Relaxed structures: HfZrTa2Se8

In HfZrTa2Se8, one Ta atom in 4 (site 2 of 2) was replaced by V, Nb or W. All runs used one cell of 24 atoms, in which the atoms and the lattice relaxed.

HfZrTa2Se8 (Cm), relaxed in r2SCAN+rVV10:
{"group": "Cm", "cell": {"a": 25.66, "b": 3.609, "c": 6.285, "beta": 103.92}, "sites": [["Hf", "2a", 0.2497, 0.5, 0.7496], ["Se", "2a", 0.0642, 0.5, 0.2213], ["Se", "2a", 0.0653, 0, 0.7423], ["Se", "2a", 0.1854, 0, 0.5115], ["Se", "2a", 0.1861, 0.5, 0.0263], ["Se", "2a", 0.314, 0.5, 0.474], ["Se", "2a", 0.3143, 0, 0.9869], ["Se", "2a", 0.4348, 0.5, 0.2592], ["Se", "2a", 0.4357, 0, 0.7785], ["Ta", "2a", 0.2502, 0, 0.2498], ["Ta", "2a", 0.4998, 0.5, 0.0002], ["Zr", "2a", 0.0002, 0.5, 0.5004]]}

HfZrTa2Se8 (Cm), relaxed in rVV10:
{"group": "Cm", "cell": {"a": 25.735, "b": 3.654, "c": 6.356, "beta": 104.1}, "sites": [["Hf", "2a", 0.2497, 0.5, 0.7494], ["Se", "2a", 0.0653, 0.5, 0.2231], ["Se", "2a", 0.0663, 0, 0.7427], ["Se", "2a", 0.1843, 0, 0.5104], ["Se", "2a", 0.185, 0.5, 0.0249], ["Se", "2a", 0.3151, 0.5, 0.4755], ["Se", "2a", 0.3154, 0, 0.9876], ["Se", "2a", 0.4339, 0.5, 0.259], ["Se", "2a", 0.4346, 0, 0.7766], ["Ta", "2a", 0.2502, 0, 0.2497], ["Ta", "2a", 0.4998, 0.5, 0.0003], ["Zr", "2a", 0.0003, 0.5, 0.5006]]}

V substituting for Ta (site 2 of 2) in HfZrTa2Se8 (Cm), 1 in 4, spin-polarized, relaxed in r2SCAN+rVV10:
24
Lattice="-0.0004 7.2713 -0.0005 1.5398 3.636 -6.12 -12.7554 -1.8174 -0.0252" pbc="T T T"
Se -6.491 3.642 -6.056
Se -6.457 7.258 -6.047
Se -9.917 3.639 -4.793
Se -9.914 7.269 -4.792
Hf -5.163 9.081 -4.68
Se -0.526 3.632 -4.547
Hf -5.272 5.446 -4.515
Se -0.526 7.274 -4.547
Se -3.979 3.622 -3.147
Zr 0.764 5.453 -3.066
Se -3.948 7.278 -3.137
Zr 0.766 9.089 -3.063
Se -7.279 1.8 -2.935
Se -7.227 5.44 -2.845
Se -10.695 1.82 -1.61
Se -10.696 5.451 -1.609
Ta -5.998 0.183 -1.54
V -5.995 3.559 -1.543
Se -1.299 1.817 -1.351
Se -1.3 5.452 -1.354
Se -4.71 1.8 -0.152
Se -4.763 5.44 -0.245
Ta 0 3.638 -0.005
Ta -12.752 5.449 -0.025

V substituting for Ta (site 2 of 2) in HfZrTa2Se8 (Cm), 1 in 4, spin-polarized, relaxed in rVV10:
24
Lattice="0 7.3487 -0.0007 1.5547 3.6749 -6.1783 -12.7913 -1.8373 -0.0037" pbc="T T T"
Se -6.527 3.677 -6.104
Se -6.485 7.332 -6.106
Se -9.908 3.679 -4.809
Se -9.902 7.348 -4.807
Hf -5.159 9.174 -4.73
Se -0.549 3.672 -4.588
Se -0.546 7.355 -4.588
Hf -5.287 5.5 -4.533
Se -3.965 3.657 -3.153
Se -3.927 7.353 -3.151
Zr 0.775 1.838 -3.091
Zr 0.77 5.513 -3.096
Se -7.326 1.831 -2.957
Se -7.268 5.481 -2.857
Se -10.694 1.841 -1.607
Se -10.696 5.509 -1.605
Ta -6.014 0.212 -1.547
V -6.011 3.573 -1.546
Se -1.327 1.838 -1.371
Se -1.328 5.511 -1.375
Se -4.752 5.483 -0.241
Se -4.693 1.833 -0.138
Ta -12.788 1.841 -0.008
Ta -12.787 5.508 -0.004

Nb substituting for Ta (site 2 of 2) in HfZrTa2Se8 (Cm), 1 in 4, relaxed in r2SCAN+rVV10:
24
Lattice="-0.0006 7.2227 -0.0001 1.5413 3.6113 -6.0977 -12.8206 -1.8047 -0.0375" pbc="T T T"
Se -6.538 3.612 -6.046
Se -6.548 7.223 -6.031
Se -9.972 3.612 -4.778
Se -9.973 7.223 -4.777
Hf -5.249 1.806 -4.59
Hf -5.249 5.418 -4.59
Se -0.53 3.611 -4.533
Se -0.532 7.222 -4.533
Zr 0.765 1.806 -3.051
Se -3.958 3.612 -3.144
Zr 0.765 5.417 -3.051
Se -3.967 7.223 -3.129
Se -7.323 1.792 -2.924
Se -7.323 5.431 -2.924
Se -10.751 1.807 -1.61
Se -10.751 5.418 -1.61
Ta -6.031 0.001 -1.542
Nb -6.032 3.612 -1.543
Se -1.306 1.806 -1.355
Se -1.306 5.417 -1.356
Se -4.73 1.793 -0.166
Se -4.731 5.431 -0.166
Ta -12.815 1.807 -0.038
Ta -12.816 5.417 -0.038

Nb substituting for Ta (site 2 of 2) in HfZrTa2Se8 (Cm), 1 in 4, relaxed in rVV10:
24
Lattice="0.0007 7.3099 0.0003 1.5568 3.6549 -6.1648 -12.8564 -1.8288 -0.0157" pbc="T T T"
Se -6.572 3.654 -6.1
Se -6.58 7.309 -6.086
Se -9.964 3.654 -4.801
Se -9.964 7.308 -4.801
Hf -5.253 1.827 -4.628
Se -0.549 3.655 -4.581
Hf -5.253 5.482 -4.628
Se -0.55 7.31 -4.581
Se -3.936 3.654 -3.165
Se -3.943 7.309 -3.151
Zr 0.771 1.827 -3.085
Zr 0.772 5.482 -3.085
Se -7.366 1.815 -2.948
Se -7.365 5.494 -2.947
Se -10.752 1.826 -1.61
Se -10.752 5.481 -1.61
Ta -6.046 -0.001 -1.548
Nb -6.046 3.654 -1.548
Se -1.333 1.828 -1.376
Se -1.332 5.482 -1.377
Se -4.716 1.815 -0.154
Se -4.715 5.494 -0.154
Ta -12.849 1.827 -0.017
Ta -12.849 5.48 -0.016

W substituting for Ta (site 2 of 2) in HfZrTa2Se8 (Cm), 1 in 4, relaxed in r2SCAN+rVV10:
24
Lattice="0.0011 7.2036 0.0005 1.5041 3.6016 -6.0886 -12.8007 -1.8032 -0.1193" pbc="T T T"
Ta -11.291 5.388 -6.202
Se -6.551 3.578 -6.08
Se -6.534 7.252 -6.102
Se -9.979 3.585 -4.859
Se -9.977 7.2 -4.861
Hf -5.205 5.405 -4.731
Hf -5.329 1.803 -4.52
Se -0.566 3.6 -4.516
Se -0.558 7.192 -4.514
Se -3.986 7.178 -3.167
Se -4.004 3.651 -3.146
Se -7.396 5.392 -3.076
Zr 0.75 5.394 -3.042
Zr 0.752 8.998 -3.046
Se -7.243 1.834 -2.827
Se -10.735 1.791 -1.692
Se -10.736 5.394 -1.695
W -6.027 3.897 -1.582
Ta -6.026 6.884 -1.584
Se -1.319 1.798 -1.348
Se -1.32 5.392 -1.342
Se -4.806 1.834 -0.343
Se -4.654 5.391 -0.092
Ta -0.006 7.2 -0.002

W substituting for Ta (site 2 of 2) in HfZrTa2Se8 (Cm), 1 in 4, relaxed in rVV10:
24
Lattice="0.0022 7.2961 0.0005 1.5212 3.6482 -6.1526 -12.8332 -1.8283 -0.0937" pbc="T T T"
Ta -11.302 5.455 -6.239
Se -6.566 7.336 -6.153
Se -6.58 3.63 -6.134
Se -9.966 3.629 -4.876
Se -9.963 7.293 -4.88
Hf -5.199 5.472 -4.764
Hf -5.344 1.823 -4.557
Se -0.582 3.649 -4.56
Se -0.572 7.284 -4.557
Se -3.982 3.688 -3.163
Se -3.964 7.277 -3.184
Se -7.44 5.461 -3.099
Zr 0.76 5.464 -3.074
Zr 0.763 9.114 -3.079
Se -7.288 1.854 -2.854
Se -10.731 1.813 -1.687
Se -10.732 5.462 -1.69
W -6.042 3.951 -1.588
Ta -6.037 6.967 -1.585
Se -1.343 1.822 -1.369
Se -1.343 5.462 -1.361
Se -4.788 1.856 -0.324
Se -4.637 5.46 -0.077
Ta -0.004 7.295 -0.002
